Relaxed structures: WTaS3Se

One point defect at a time was put into WTaS3Se: S vacancy (site 2 of 6); S-on-Ta antisite (next to 6 S); Cu interstitial. The perfect cell has 36 atoms. Its lattice was held, and the atoms relaxed.

WTaS3Se (P3m1), relaxed in r2SCAN+D3(BJ):
{"group": "P3m1", "cell": {"a": 3.276, "c": 24.979}, "sites": [["S", "1b", "1/3", "2/3", 0.0628], ["S", "1b", "1/3", "2/3", 0.1881], ["S", "1b", "1/3", "2/3", 0.5632], ["S", "1b", "1/3", "2/3", 0.6854], ["S", "1c", "2/3", "1/3", 0.3098], ["S", "1c", "2/3", "1/3", 0.942], ["Se", "1c", "2/3", "1/3", 0.4375], ["Se", "1c", "2/3", "1/3", 0.8109], ["Ta", "1b", "1/3", "2/3", 0.8805], ["Ta", "1c", "2/3", "1/3", 0.1254], ["W", "1b", "1/3", "2/3", 0.3702], ["W", "1c", "2/3", "1/3", 0.6243]]}

A neutral S vacancy (site 2 of 6) in WTaS3Se (P3m1), 36-atom cell, relaxed in r2SCAN+D3(BJ):
{"group": "P31m", "cell": {"a": 5.674, "c": 24.979}, "sites": [["S", "1a", 0, 0, 0.0631], ["S", "1a", 0, 0, 0.1884], ["S", "1a", 0, 0, 0.6826], ["S", "2b", "1/3", "2/3", 0.0631], ["S", "2b", "1/3", "2/3", 0.1884], ["S", "2b", "1/3", "2/3", 0.563], ["S", "2b", "1/3", "2/3", 0.6852], ["S", "3c", 0, 0.3335, 0.3103], ["S", "3c", 0, 0.3335, 0.9418], ["Se", "3c", 0, 0.3329, 0.4381], ["Se", "3c", 0, 0.333, 0.8107], ["Ta", "1a", 0, 0, 0.8804], ["Ta", "2b", "1/3", "2/3", 0.8803], ["Ta", "3c", 0, 0.3333, 0.1257], ["W", "1a", 0, 0, 0.3707], ["W", "2b", "1/3", "2/3", 0.3708], ["W", "3c", 0, 0.3336, 0.6237]]}

A neutral S vacancy (site 2 of 6) in WTaS3Se (P3m1), 36-atom cell, relaxed in rVV10:
{"group": "P31m", "cell": {"a": 5.754, "c": 25.135}, "sites": [["S", "1a", 0, 0, 0.0626], ["S", "1a", 0, 0, 0.1889], ["S", "1a", 0, 0, 0.6828], ["S", "2b", "1/3", "2/3", 0.0626], ["S", "2b", "1/3", "2/3", 0.1889], ["S", "2b", "1/3", "2/3", 0.562], ["S", "2b", "1/3", "2/3", 0.6855], ["S", "3c", 0, 0.3335, 0.3098], ["S", "3c", 0, 0.3335, 0.9425], ["Se", "3c", 0, 0.3329, 0.4391], ["Se", "3c", 0, 0.333, 0.8098], ["Ta", "1a", 0, 0, 0.8807], ["Ta", "2b", "1/3", "2/3", 0.8805], ["Ta", "3c", 0, 0.3333, 0.1258], ["W", "1a", 0, 0, 0.3706], ["W", "2b", "1/3", "2/3", 0.3708], ["W", "3c", 0, 0.3337, 0.6233]]}

A neutral S-on-Ta antisite (next to 6 S) in WTaS3Se (P3m1), 36-atom cell, relaxed in r2SCAN+D3(BJ):
{"group": "P31m", "cell": {"a": 5.674, "c": 24.979}, "sites": [["S", "1a", 0, 0, 0.0815], ["S", "1a", 0, 0, 0.3123], ["S", "1a", 0, 0, 0.94], ["S", "2b", "1/3", "2/3", 0.3121], ["S", "2b", "1/3", "2/3", 0.9397], ["S", "3c", 0, 0.6202, 0.0638], ["S", "3c", 0, 0.6667, 0.5636], ["S", "3c", 0, 0.6667, 0.6856], ["S", "3c", 0, 0.6684, 0.1924], ["Se", "1a", 0, 0, 0.4399], ["Se", "1a", 0, 0, 0.8089], ["Se", "2b", "1/3", "2/3", 0.4399], ["Se", "2b", "1/3", "2/3", 0.8088], ["Ta", "2b", "1/3", "2/3", 0.137], ["Ta", "3c", 0, 0.6666, 0.8782], ["W", "1a", 0, 0, 0.6246], ["W", "2b", "1/3", "2/3", 0.6246], ["W", "3c", 0, 0.6666, 0.3726]]}

A neutral S-on-Ta antisite (next to 6 S) in WTaS3Se (P3m1), 36-atom cell, relaxed in rVV10:
{"group": "P31m", "cell": {"a": 5.754, "c": 25.135}, "sites": [["S", "1a", 0, 0, 0.0768], ["S", "1a", 0, 0, 0.3118], ["S", "1a", 0, 0, 0.94], ["S", "2b", "1/3", "2/3", 0.3117], ["S", "2b", "1/3", "2/3", 0.9402], ["S", "3c", 0, 0.6098, 0.0643], ["S", "3c", 0, 0.6667, 0.5628], ["S", "3c", 0, 0.6667, 0.686], ["S", "3c", 0, 0.6716, 0.1934], ["Se", "1a", 0, 0, 0.4409], ["Se", "1a", 0, 0, 0.8078], ["Se", "2b", "1/3", "2/3", 0.4409], ["Se", "2b", "1/3", "2/3", 0.8077], ["Ta", "2b", "1/3", "2/3", 0.1383], ["Ta", "3c", 0, 0.6665, 0.8782], ["W", "1a", 0, 0, 0.6244], ["W", "2b", "1/3", "2/3", 0.6244], ["W", "3c", 0, 0.6666, 0.3726]]}

A neutral Cu interstitial in WTaS3Se (P3m1), 36-atom cell, relaxed in r2SCAN+D3(BJ):
{"group": "P31m", "cell": {"a": 5.674, "c": 24.979}, "sites": [["Cu", "1a", 0, 0, 0.521], ["S", "1a", 0, 0, 0.3055], ["S", "1a", 0, 0, 0.9423], ["S", "2b", "1/3", "2/3", 0.3037], ["S", "2b", "1/3", "2/3", 0.9423], ["S", "3c", 0, 0.6554, 0.5681], ["S", "3c", 0, 0.6666, 0.0616], ["S", "3c", 0, 0.6667, 0.1866], ["S", "3c", 0, 0.6682, 0.6903], ["Se", "1a", 0, 0, 0.4296], ["Se", "1a", 0, 0, 0.8115], ["Se", "2b", "1/3", "2/3", 0.4329], ["Se", "2b", "1/3", "2/3", 0.8114], ["Ta", "1a", 0, 0, 0.1239], ["Ta", "2b", "1/3", "2/3", 0.1239], ["Ta", "3c", 0, 0.6667, 0.881], ["W", "1a", 0, 0, 0.6291], ["W", "2b", "1/3", "2/3", 0.6298], ["W", "3c", 0, 0.6596, 0.3649]]}

A neutral Cu interstitial in WTaS3Se (P3m1), 36-atom cell, relaxed in rVV10:
{"group": "P31m", "cell": {"a": 5.754, "c": 25.135}, "sites": [["Cu", "1a", 0, 0, 0.5209], ["S", "1a", 0, 0, 0.3037], ["S", "1a", 0, 0, 0.9437], ["S", "2b", "1/3", "2/3", 0.3017], ["S", "2b", "1/3", "2/3", 0.9437], ["S", "3c", 0, 0.6541, 0.5685], ["S", "3c", 0, 0.6667, 0.0605], ["S", "3c", 0, 0.6667, 0.1865], ["S", "3c", 0, 0.6684, 0.6921], ["Se", "1a", 0, 0, 0.4287], ["Se", "1a", 0, 0, 0.8114], ["Se", "2b", "1/3", "2/3", 0.4328], ["Se", "2b", "1/3", "2/3", 0.8114], ["Ta", "1a", 0, 0, 0.1233], ["Ta", "2b", "1/3", "2/3", 0.1233], ["Ta", "3c", 0, 0.6667, 0.882], ["W", "1a", 0, 0, 0.6302], ["W", "2b", "1/3", "2/3", 0.631], ["W", "3c", 0, 0.6587, 0.3635]]}
